Relaxed structures: InGaSb2

In InGaSb2, one In atom in 8 was replaced by Al, Si or Zn. All runs used one cell of 32 atoms, in which the atoms and the lattice relaxed.

InGaSb2 (I-42d), relaxed in r2SCAN:
{"group": "I-42d", "cell": {"a": 6.362, "c": 12.593}, "sites": [["Ga", "4b", 0, 0, 0.5], ["In", "4a", 0, 0, 0], ["Sb", "8d", 0.2273, 0.75, 0.625]]}

InGaSb2 (I-42d), relaxed in r2SCAN+rVV10:
{"group": "I-42d", "cell": {"a": 6.332, "c": 12.526}, "sites": [["Ga", "4b", 0, 0, 0.5], ["In", "4a", 0, 0, 0], ["Sb", "8d", 0.2271, 0.75, 0.625]]}

Al substituting for In in InGaSb2 (I-42d), 1 in 8, relaxed in r2SCAN:
{"group": "I-4", "cell": {"a": 8.96, "c": 25.116}, "sites": [["Al", "2b", 0, 0, 0.5], ["Ga", "4e", 0, 0, 0.2481], ["Ga", "4f", 0, 0.5, 0.5003], ["Ga", "8g", 0.2471, 0.2476, 0.3759], ["In", "2a", 0, 0, 0], ["In", "2c", 0, 0.5, 0.25], ["In", "2d", 0, 0.5, 0.75], ["In", "8g", 0.2474, 0.752, 0.3757], ["Sb", "8g", 0.0111, 0.252, 0.4406], ["Sb", "8g", 0.0113, 0.2616, 0.9372], ["Sb", "8g", 0.0114, 0.7628, 0.6882], ["Sb", "8g", 0.0116, 0.7588, 0.186]]}

Al substituting for In in InGaSb2 (I-42d), 1 in 8, relaxed in PBEsol:
{"group": "I-4", "cell": {"a": 8.93, "c": 24.981}, "sites": [["Al", "2b", 0, 0, 0.5], ["Ga", "4e", 0, 0, 0.2481], ["Ga", "4f", 0, 0.5, 0.5002], ["Ga", "8g", 0.2471, 0.2477, 0.3759], ["In", "2a", 0, 0, 0], ["In", "2c", 0, 0.5, 0.25], ["In", "2d", 0, 0.5, 0.75], ["In", "8g", 0.2474, 0.7521, 0.3757], ["Sb", "8g", 0.011, 0.2521, 0.4406], ["Sb", "8g", 0.0111, 0.2614, 0.9372], ["Sb", "8g", 0.0113, 0.7626, 0.6882], ["Sb", "8g", 0.0113, 0.7587, 0.186]]}

Al substituting for In in InGaSb2 (I-42d), 1 in 8, relaxed in r2SCAN+rVV10:
{"group": "I-4", "cell": {"a": 8.918, "c": 24.987}, "sites": [["Al", "2b", 0, 0, 0.5], ["Ga", "4e", 0, 0, 0.248], ["Ga", "4f", 0, 0.5, 0.5002], ["Ga", "8g", 0.247, 0.2476, 0.3759], ["In", "2a", 0, 0, 0], ["In", "2c", 0, 0.5, 0.25], ["In", "2d", 0, 0.5, 0.75], ["In", "8g", 0.2473, 0.7521, 0.3757], ["Sb", "8g", 0.0112, 0.2521, 0.4406], ["Sb", "8g", 0.0113, 0.2617, 0.9372], ["Sb", "8g", 0.0115, 0.7629, 0.6882], ["Sb", "8g", 0.0117, 0.7589, 0.186]]}

Si substituting for In in InGaSb2 (I-42d), 1 in 8, relaxed in r2SCAN:
{"group": "I-4", "cell": {"a": 8.991, "c": 25.02}, "sites": [["Ga", "4e", 0, 0, 0.2461], ["Ga", "4f", 0, 0.5, 0.5011], ["Ga", "8g", 0.2444, 0.7536, 0.6238], ["In", "2a", 0, 0, 0], ["In", "2c", 0, 0.5, 0.25], ["In", "2d", 0, 0.5, 0.75], ["In", "8g", 0.2453, 0.2475, 0.624], ["Sb", "8g", 0.0105, 0.249, 0.4421], ["Sb", "8g", 0.0112, 0.7642, 0.689], ["Sb", "8g", 0.0116, 0.2614, 0.937], ["Sb", "8g", 0.0117, 0.756, 0.1847], ["Si", "2b", 0, 0, 0.5]]}

Si substituting for In in InGaSb2 (I-42d), 1 in 8, relaxed in PBEsol:
{"group": "I-4", "cell": {"a": 8.952, "c": 24.89}, "sites": [["Ga", "4e", 0, 0, 0.2456], ["Ga", "4f", 0, 0.5, 0.5012], ["Ga", "8g", 0.244, 0.7538, 0.6238], ["In", "2a", 0, 0, 0], ["In", "2c", 0, 0.5, 0.25], ["In", "2d", 0, 0.5, 0.75], ["In", "8g", 0.2448, 0.2475, 0.6241], ["Sb", "8g", 0.0102, 0.2487, 0.442], ["Sb", "8g", 0.0111, 0.7644, 0.6893], ["Sb", "8g", 0.0115, 0.7554, 0.1845], ["Sb", "8g", 0.0115, 0.2611, 0.9369], ["Si", "2b", 0, 0, 0.5]]}

Si substituting for In in InGaSb2 (I-42d), 1 in 8, relaxed in r2SCAN+rVV10:
{"group": "I-4", "cell": {"a": 8.951, "c": 24.86}, "sites": [["Ga", "4e", 0, 0, 0.2457], ["Ga", "4f", 0, 0.5, 0.501], ["Ga", "8g", 0.2442, 0.7539, 0.6238], ["In", "2a", 0, 0, 0], ["In", "2c", 0, 0.5, 0.25], ["In", "2d", 0, 0.5, 0.75], ["In", "8g", 0.2451, 0.2472, 0.624], ["Sb", "8g", 0.0106, 0.2491, 0.4422], ["Sb", "8g", 0.0113, 0.7645, 0.6892], ["Sb", "8g", 0.0117, 0.2615, 0.937], ["Sb", "8g", 0.0118, 0.7558, 0.1845], ["Si", "2b", 0, 0, 0.5]]}

Zn substituting for In in InGaSb2 (I-42d), 1 in 8, relaxed in r2SCAN:
{"group": "I-4", "cell": {"a": 8.917, "c": 25.239}, "sites": [["Ga", "4e", 0, 0, 0.249], ["Ga", "4f", 0, 0.5, 0.0018], ["Ga", "8g", 0.245, 0.2493, 0.3764], ["In", "2a", 0, 0, 0], ["In", "2c", 0, 0.5, 0.25], ["In", "2d", 0, 0.5, 0.75], ["In", "8g", 0.2448, 0.7507, 0.3767], ["Sb", "8g", 0.0111, 0.76, 0.1863], ["Sb", "8g", 0.0112, 0.762, 0.6874], ["Sb", "8g", 0.0114, 0.2629, 0.9375], ["Sb", "8g", 0.0119, 0.248, 0.4417], ["Zn", "2b", 0, 0, 0.5]]}

Zn substituting for In in InGaSb2 (I-42d), 1 in 8, relaxed in PBEsol:
{"group": "I-4", "cell": {"a": 8.875, "c": 25.099}, "sites": [["Ga", "4e", 0, 0, 0.249], ["Ga", "4f", 0, 0.5, 0.002], ["Ga", "8g", 0.2447, 0.2494, 0.3765], ["In", "2a", 0, 0, 0], ["In", "2c", 0, 0.5, 0.25], ["In", "2d", 0, 0.5, 0.75], ["In", "8g", 0.2447, 0.7507, 0.3768], ["Sb", "8g", 0.011, 0.7598, 0.1863], ["Sb", "8g", 0.0111, 0.7619, 0.6873], ["Sb", "8g", 0.0113, 0.263, 0.9375], ["Sb", "8g", 0.0116, 0.2471, 0.442], ["Zn", "2b", 0, 0, 0.5]]}

Zn substituting for In in InGaSb2 (I-42d), 1 in 8, relaxed in r2SCAN+rVV10:
{"group": "I-4", "cell": {"a": 8.874, "c": 25.107}, "sites": [["Ga", "4e", 0, 0, 0.249], ["Ga", "4f", 0, 0.5, 0.0019], ["Ga", "8g", 0.2448, 0.2493, 0.3765], ["In", "2a", 0, 0, 0], ["In", "2c", 0, 0.5, 0.25], ["In", "2d", 0, 0.5, 0.75], ["In", "8g", 0.2447, 0.7507, 0.3767], ["Sb", "8g", 0.0112, 0.76, 0.1863], ["Sb", "8g", 0.0113, 0.7622, 0.6874], ["Sb", "8g", 0.0114, 0.2631, 0.9374], ["Sb", "8g", 0.0119, 0.2478, 0.4418], ["Zn", "2b", 0, 0, 0.5]]}
